Relaxed structures from a DFT study of interstitial Fe in Si (Fd-3m)

They can include metastable forms, forms that only their symmetry keeps from distorting, and reference structures, such as a clean host or a free molecule. Many lattices were held, and may come from another functional.

A supercell with the defect (1 Fe and 64 Si atoms, charge +1, net moment 3 μB), relaxed in r2SCAN:
65
Lattice="0 0 10.8796 0 -10.8796 0 10.8796 0 0" pbc="T T T"
Si 0.759 -10.279 0.695
Si 6.118 -10.206 0.684
Si 3.401 -7.473 0.685
Si 8.759 -7.4 0.696
Si 0.686 -4.759 0.684
Si 6.117 -4.758 0.68
Si 3.402 -2.042 0.68
Si 8.833 -2.042 0.685
Si 4.76 -8.84 2.037
Si 10.199 -8.839 2
Si 2.044 -6.116 2.038
Si 4.76 -3.4 2.043
Si 10.2 -3.4 2.037
Si 7.475 -0.684 2.038
Si 7.442 -6.082 2.109
Si 2.077 -0.717 2.108
Si 3.418 -10.188 3.422
Si 8.841 -10.198 3.374
Si 0.678 -7.482 3.374
Si 6.101 -7.491 3.422
Si 3.4 -4.76 3.399
Si 8.851 -4.741 3.422
Si 0.669 -2.058 3.422
Si 6.119 -2.04 3.399
Si 2.031 -8.835 4.755
Si 7.489 -8.844 4.754
Si 4.748 -6.115 4.769
Si 10.204 -6.129 4.755
Si 2.044 -3.411 4.769
Si 7.475 -3.388 4.769
Si 4.771 -0.684 4.768
Si 10.195 -0.671 4.755
Si 0.689 -10.209 6.113
Si 6.129 -10.197 6.12
Si 3.39 -7.482 6.121
Si 8.831 -7.471 6.113
Si 0.678 -4.769 6.12
Si 6.115 -4.755 6.117
Si 3.405 -2.045 6.117
Si 8.842 -2.031 6.121
Si 10.199 -8.84 7.447
Si 4.76 -8.84 7.471
Si 2.056 -6.103 7.484
Si 7.474 -6.114 7.469
Si 4.76 -3.4 7.481
Si 10.199 -3.4 7.47
Si 2.045 -0.686 7.469
Si 7.463 -0.696 7.483
Si 3.404 -10.209 8.822
Si 8.832 -10.208 8.824
Si 0.688 -7.472 8.824
Si 6.116 -7.471 8.822
Si 8.831 -4.756 8.822
Si 0.689 -2.045 8.822
Si 3.408 -4.752 8.853
Si 6.112 -2.048 8.853
Si 2.069 -8.859 10.208
Si 7.451 -8.821 10.208
Si 4.764 -6.123 10.201
Si 10.18 -6.092 10.209
Si 2.037 -3.396 10.201
Si 7.483 -3.404 10.201
Si 4.755 -0.677 10.201
Si 10.218 -0.709 10.208
Fe 10.199 -8.839 10.294

A supercell with the defect (1 Fe and 216 Si atoms, charge +1, net moment 3 μB), relaxed in r2SCAN:
217
Lattice="0 0 16.3194 0 -16.3194 0 16.3194 0 0" pbc="T T T"
Si 6.121 -15.639 0.679
Si 11.552 -15.647 0.689
Si 3.39 -12.913 0.683
Si 8.837 -12.919 0.679
Si 14.247 -12.886 0.676
Si 0.688 -10.192 0.689
Si 6.119 -10.2 0.682
Si 11.559 -10.198 0.676
Si 3.401 -7.477 0.68
Si 8.842 -7.482 0.679
Si 14.279 -7.477 0.679
Si 0.68 -4.76 0.679
Si 6.126 -4.766 0.678
Si 11.56 -4.759 0.682
Si 3.419 -2.059 0.669
Si 8.838 -2.041 0.68
Si 14.274 -2.029 0.683
Si 0.75 -15.709 0.758
Si 4.759 -14.278 2.035
Si 10.194 -14.278 2.041
Si 15.656 -14.296 2.039
Si 2.043 -11.551 2.045
Si 7.48 -11.558 2.041
Si 4.76 -8.837 2.04
Si 10.2 -8.84 2.043
Si 15.638 -8.834 2.041
Si 2.04 -6.119 2.04
Si 7.483 -6.123 2.041
Si 12.918 -6.119 2.041
Si 4.77 -3.41 2.044
Si 10.197 -3.4 2.04
Si 15.638 -3.399 2.035
Si 7.479 -0.68 2.04
Si 12.911 -0.683 2.045
Si 12.904 -11.543 2.07
Si 2.102 -0.741 2.1
Si 3.419 -15.63 3.418
Si 8.837 -15.64 3.4
Si 14.273 -15.642 3.393
Si 0.683 -12.913 3.393
Si 6.117 -12.917 3.398
Si 11.551 -12.927 3.409
Si 3.403 -10.194 3.403
Si 8.839 -10.199 3.401
Si 14.288 -10.191 3.409
Si 0.681 -7.477 3.401
Si 6.121 -7.48 3.4
Si 11.56 -7.479 3.401
Si 3.401 -4.763 3.4
Si 8.84 -4.761 3.4
Si 14.278 -4.757 3.398
Si 0.671 -2.059 3.418
Si 6.123 -2.041 3.4
Si 11.554 -2.043 3.403
Si 2.035 -14.278 4.76
Si 7.477 -14.278 4.758
Si 12.921 -14.279 4.763
Si 4.76 -11.558 4.76
Si 10.196 -11.556 4.764
Si 15.64 -11.561 4.763
Si 2.039 -8.837 4.761
Si 7.479 -8.839 4.761
Si 12.917 -8.836 4.764
Si 4.761 -6.121 4.761
Si 10.199 -6.119 4.761
Si 15.639 -6.117 4.758
Si 2.045 -3.411 4.771
Si 7.481 -3.401 4.761
Si 12.918 -3.399 4.76
Si 4.771 -0.684 4.771
Si 10.197 -0.679 4.761
Si 15.638 -0.675 4.76
Si 0.68 -15.639 6.12
Si 6.127 -15.638 6.126
Si 11.56 -15.642 6.12
Si 3.399 -12.917 6.117
Si 8.837 -12.92 6.119
Si 14.28 -12.919 6.121
Si 0.682 -10.2 6.12
Si 6.12 -10.199 6.12
Si 11.559 -10.199 6.122
Si 3.401 -7.48 6.12
Si 8.839 -7.479 6.119
Si 14.28 -7.477 6.119
Si 0.679 -4.767 6.126
Si 6.12 -4.76 6.12
Si 11.559 -4.76 6.12
Si 3.401 -2.041 6.122
Si 8.84 -2.04 6.12
Si 14.278 -2.039 6.117
Si 4.758 -14.279 7.477
Si 10.198 -14.279 7.478
Si 15.639 -14.278 7.479
Si 2.041 -11.558 7.48
Si 7.479 -11.558 7.479
Si 12.919 -11.559 7.48
Si 4.76 -8.839 7.48
Si 10.198 -8.838 7.48
Si 15.639 -8.838 7.478
Si 2.041 -6.124 7.485
Si 7.48 -6.119 7.48
Si 12.918 -6.118 7.479
Si 4.761 -3.401 7.481
Si 10.199 -3.4 7.48
Si 15.639 -3.398 7.477
Si 2.04 -0.68 7.479
Si 7.485 -0.681 7.485
Si 12.919 -0.68 7.48
Si 3.401 -15.641 8.836
Si 8.844 -15.639 8.843
Si 14.279 -15.639 8.837
Si 0.68 -12.919 8.837
Si 6.12 -12.92 8.836
Si 11.556 -12.919 8.836
Si 3.401 -10.2 8.839
Si 8.838 -10.198 8.837
Si 14.279 -10.196 8.836
Si 0.68 -7.483 8.843
Si 6.12 -7.48 8.839
Si 11.559 -7.478 8.838
Si 3.401 -4.761 8.839
Si 8.84 -4.76 8.839
Si 14.281 -4.76 8.836
Si 0.681 -2.041 8.836
Si 6.121 -2.041 8.839
Si 11.56 -2.041 8.839
Si 2.04 -14.279 10.194
Si 7.477 -14.28 10.199
Si 12.916 -14.279 10.194
Si 4.765 -11.557 10.196
Si 10.196 -11.558 10.196
Si 15.639 -11.556 10.194
Si 2.043 -8.842 10.203
Si 7.479 -8.838 10.199
Si 12.918 -8.836 10.197
Si 4.761 -6.119 10.199
Si 10.198 -6.119 10.199
Si 15.64 -6.117 10.199
Si 2.04 -3.401 10.197
Si 7.48 -3.4 10.199
Si 12.917 -3.404 10.196
Si 4.761 -0.679 10.197
Si 10.203 -0.683 10.203
Si 15.639 -0.68 10.194
Si 3.411 -12.929 11.549
Si 14.263 -12.903 11.547
Si 14.289 -2.051 11.549
Si 0.689 -15.648 11.552
Si 6.12 -15.642 11.56
Si 11.561 -15.635 11.56
Si 8.837 -12.919 11.556
Si 0.676 -10.201 11.56
Si 6.122 -10.199 11.559
Si 11.552 -10.191 11.551
Si 3.401 -7.48 11.559
Si 8.838 -7.478 11.558
Si 14.279 -7.477 11.556
Si 0.683 -4.76 11.56
Si 6.12 -4.76 11.559
Si 11.56 -4.762 11.559
Si 3.404 -2.044 11.553
Si 8.84 -2.041 11.559
Si 4.761 -14.28 12.922
Si 10.194 -14.279 12.917
Si 15.633 -14.272 12.878
Si 7.479 -11.559 12.92
Si 2.075 -11.545 12.904
Si 12.909 -11.549 12.91
Si 4.764 -8.836 12.917
Si 10.196 -8.836 12.919
Si 15.639 -8.834 12.917
Si 2.041 -6.12 12.919
Si 7.479 -6.119 12.919
Si 12.919 -6.119 12.92
Si 4.76 -3.4 12.918
Si 10.196 -3.404 12.917
Si 15.64 -3.401 12.922
Si 2.044 -0.684 12.911
Si 7.48 -0.681 12.919
Si 12.906 -0.715 12.904
Si 14.243 -15.636 14.242
Si 0.676 -12.883 14.242
Si 3.391 -15.643 14.273
Si 8.838 -15.639 14.278
Si 6.121 -12.92 14.279
Si 11.548 -12.904 14.264
Si 3.41 -10.191 14.288
Si 8.837 -10.197 14.278
Si 14.264 -10.188 14.264
Si 0.68 -7.478 14.278
Si 6.12 -7.477 14.279
Si 11.557 -7.477 14.278
Si 3.399 -4.759 14.276
Si 8.838 -4.76 14.279
Si 14.28 -4.76 14.279
Si 0.683 -2.031 14.273
Si 6.119 -2.039 14.276
Si 11.551 -2.05 14.288
Si 7.479 -14.279 15.639
Si 12.879 -14.275 15.633
Si 4.761 -11.562 15.641
Si 10.194 -11.556 15.64
Si 15.635 -11.518 15.633
Si 2.04 -8.834 15.639
Si 7.477 -8.839 15.64
Si 12.916 -8.834 15.64
Si 4.759 -6.117 15.639
Si 10.199 -6.117 15.64
Si 15.639 -6.119 15.639
Si 2.035 -3.4 15.638
Si 7.478 -3.398 15.639
Si 12.922 -3.401 15.641
Si 4.761 -0.675 15.638
Si 10.195 -0.679 15.639
Si 2.033 -14.298 15.658
Fe 15.67 -14.309 15.667
Si 15.658 -0.673 15.658

A supercell with the defect (1 Fe and 64 Si atoms, charge +1, net moment 3 μB), relaxed in HSE06 with r2SCAN's correction to the forces for the k-mesh:
65
Lattice="0 0 10.8634 0 -10.8634 0 10.8634 0 0" pbc="T T T"
Si 0.728 -10.233 0.641
Si 6.127 -10.193 0.676
Si 3.414 -7.465 0.686
Si 0.689 -4.768 0.676
Si 6.085 -4.727 0.667
Si 8.823 -2.056 0.686
Si 3.384 -2.025 0.68
Si 8.709 -7.351 0.79
Si 4.764 -8.829 2.033
Si 10.147 -8.788 2.018
Si 2.047 -6.111 2.034
Si 4.738 -3.379 2.042
Si 10.188 -3.405 2.033
Si 7.47 -0.688 2.034
Si 7.378 -6.019 2.132
Si 2.039 -0.679 2.072
Si 3.406 -10.175 3.397
Si 8.829 -10.192 3.375
Si 0.687 -7.471 3.376
Si 6.086 -7.478 3.425
Si 3.396 -4.754 3.392
Si 8.837 -4.727 3.425
Si 0.67 -2.047 3.396
Si 6.113 -2.038 3.392
Si 2.038 -8.821 4.75
Si 7.481 -8.828 4.744
Si 10.186 -6.122 4.744
Si 2.038 -3.392 4.745
Si 4.75 -0.68 4.745
Si 10.18 -0.679 4.75
Si 4.734 -6.105 4.773
Si 7.463 -3.375 4.773
Si 0.7 -10.205 6.093
Si 6.103 -10.174 6.087
Si 3.383 -7.468 6.125
Si 8.828 -7.469 6.105
Si 6.113 -4.754 6.11
Si 0.669 -4.745 6.087
Si 3.406 -2.047 6.1
Si 8.827 -2.024 6.125
Si 10.199 -8.84 7.429
Si 4.76 -8.824 7.465
Si 2.039 -6.061 7.455
Si 7.471 -6.112 7.46
Si 4.756 -3.397 7.469
Si 10.182 -3.401 7.465
Si 2.049 -0.691 7.455
Si 7.42 -0.68 7.455
Si 3.421 -10.209 8.799
Si 8.836 -10.239 8.79
Si 0.735 -7.477 8.789
Si 6.128 -7.471 8.817
Si 8.83 -4.77 8.817
Si 3.409 -4.748 8.835
Si 0.704 -2.062 8.799
Si 6.108 -2.05 8.835
Si 2.108 -8.831 10.165
Si 7.483 -8.796 10.216
Fe 10.167 -8.804 10.234
Si 4.761 -6.118 10.181
Si 10.154 -6.124 10.216
Si 2.04 -3.398 10.188
Si 7.477 -3.403 10.181
Si 4.757 -0.682 10.188
Si 10.189 -0.75 10.165

A supercell with the defect (1 Fe and 64 Si atoms, charge +1, net moment 3 μB), relaxed in PBEsol with r2SCAN's correction to the forces for the k-mesh:
65
Lattice="0 0 10.8716 0 -10.8716 0 10.8716 0 0" pbc="T T T"
Si 0.734 -10.247 0.696
Si 6.125 -10.198 0.679
Si 3.392 -7.466 0.677
Si 8.775 -7.416 0.699
Si 0.686 -4.765 0.678
Si 6.115 -4.755 0.674
Si 3.399 -2.04 0.672
Si 8.826 -2.033 0.677
Si 4.758 -8.831 2.027
Si 10.188 -8.829 1.999
Si 2.043 -6.11 2.041
Si 4.756 -3.396 2.04
Si 10.191 -3.399 2.027
Si 7.469 -0.683 2.041
Si 7.442 -6.082 2.094
Si 2.073 -0.713 2.093
Si 3.413 -10.175 3.409
Si 8.837 -10.189 3.369
Si 0.677 -7.477 3.37
Si 6.1 -7.486 3.412
Si 3.4 -4.755 3.395
Si 8.846 -4.74 3.412
Si 0.663 -2.053 3.409
Si 6.115 -2.04 3.395
Si 2.028 -8.827 4.753
Si 7.483 -8.836 4.75
Si 4.747 -6.11 4.764
Si 10.196 -6.124 4.751
Si 2.043 -3.405 4.762
Si 7.47 -3.387 4.764
Si 4.765 -0.683 4.762
Si 10.187 -0.668 4.753
Si 0.687 -10.199 6.111
Si 6.123 -10.187 6.113
Si 3.392 -7.478 6.114
Si 8.825 -7.466 6.109
Si 0.675 -4.764 6.113
Si 6.112 -4.752 6.11
Si 3.399 -2.039 6.109
Si 8.838 -2.032 6.114
Si 4.757 -8.832 7.471
Si 10.191 -8.831 7.451
Si 2.057 -6.098 7.477
Si 7.468 -6.109 7.464
Si 4.755 -3.395 7.471
Si 10.192 -3.398 7.471
Si 2.042 -0.683 7.466
Si 7.459 -0.696 7.477
Si 3.394 -10.195 8.82
Si 8.826 -10.199 8.809
Si 0.687 -7.465 8.807
Si 6.123 -7.471 8.82
Si 8.831 -4.764 8.819
Si 3.407 -4.747 8.843
Si 0.683 -2.035 8.82
Si 6.107 -2.046 8.843
Si 2.047 -8.842 10.199
Si 7.471 -8.821 10.199
Si 4.762 -6.121 10.19
Si 10.181 -6.111 10.199
Si 2.031 -3.394 10.193
Si 7.48 -3.403 10.189
Si 4.753 -0.671 10.193
Si 10.202 -0.689 10.199
Fe 10.204 -8.84 10.251
